Crystal record: TaNb3Ti2C3 (P3m1)

TaNb3Ti2C3 was derived from TaNb3W2C3 (P3m1; itself made from Nb2C by substitution) by replacing W by Ti.

How was it computed?
The geometry is from r2SCAN (our DFT code, 500 eV cutoff) under symmetry constraints. Single-point runs followed with the hybrid HSE06 (our DFT code). Values from PBEsol (our DFT code) follow a separate relaxation.

Computing times, on virtual CPUs of a shared Intel Xeon server
Method | k-points | One run
r2SCAN (our DFT code) | 13×13×3 | 2.6 min on 1 CPU
PBEsol (our DFT code) | 13×13×3 | 94 s on 1 CPU
OFR2 (VASP) | 13×13×3 | not given
r2SCAN+rVV10+SOC (our DFT code) | 13×13×3 | 3.1 min on 12 CPUs
HSE06 (our DFT code) | 12×12×3 | 2 min on 8 CPUs
One run is the wall time to compute the 9-atom cell from scratch, at fixed geometry with those k-points, plus any analysis of its bands, orbitals and charges, which differs between methods.

The formation energy's elemental references include diamond-cubic C. HSE06 tends to make a metal's bands too wide and its moments too large, so a GGA is often nearer to measurement. The density of states is a broadened average over interpolated bands, and can be 20% or more from the value at the Fermi level itself.

Where are the atoms?
data_TaNb3Ti2C3
_symmetry_space_group_name_H-M 'P3m1'
_symmetry_Int_Tables_number 156
_cell_length_a 3.099
_cell_length_b 3.099
_cell_length_c 14.822
_cell_angle_alpha 90
_cell_angle_beta 90
_cell_angle_gamma 120
loop_
_atom_site_label
_atom_site_fract_x
_atom_site_fract_y
_atom_site_fract_z
C1 0 0 0.0022
C2 0 0 0.3313
C3 0 0 0.6636
Nb1 0.3333 0.6667 0.4167
Nb2 0.6667 0.3333 0.9167
Nb3 0.3333 0.6667 0.748
Ta1 0.3333 0.6667 0.0863
Ti1 0.6667 0.3333 0.2517
Ti2 0.6667 0.3333 0.5836

What is known of its stability?
At 0 K, PBEsol finds it unstable, with imaginary vibration at the zone centre (down to 64i cm⁻¹).

What does the calculation predict?
Formation energy (eV/atom): r2SCAN gives −0.666, PBEsol gives −0.596
Volume per atom (Å³): r2SCAN gives 13.70, PBEsol gives 13.39
Density of states at E_F (states/eV per atom): r2SCAN gives 0.74, HSE06 gives 0.59, PBEsol gives 0.81
Highest phonon at Γ (cm⁻¹): PBEsol gives 658

It has no band gap in r2SCAN, and the states at the Fermi level are mainly Nb d and Ti d. It has none in HSE06 either.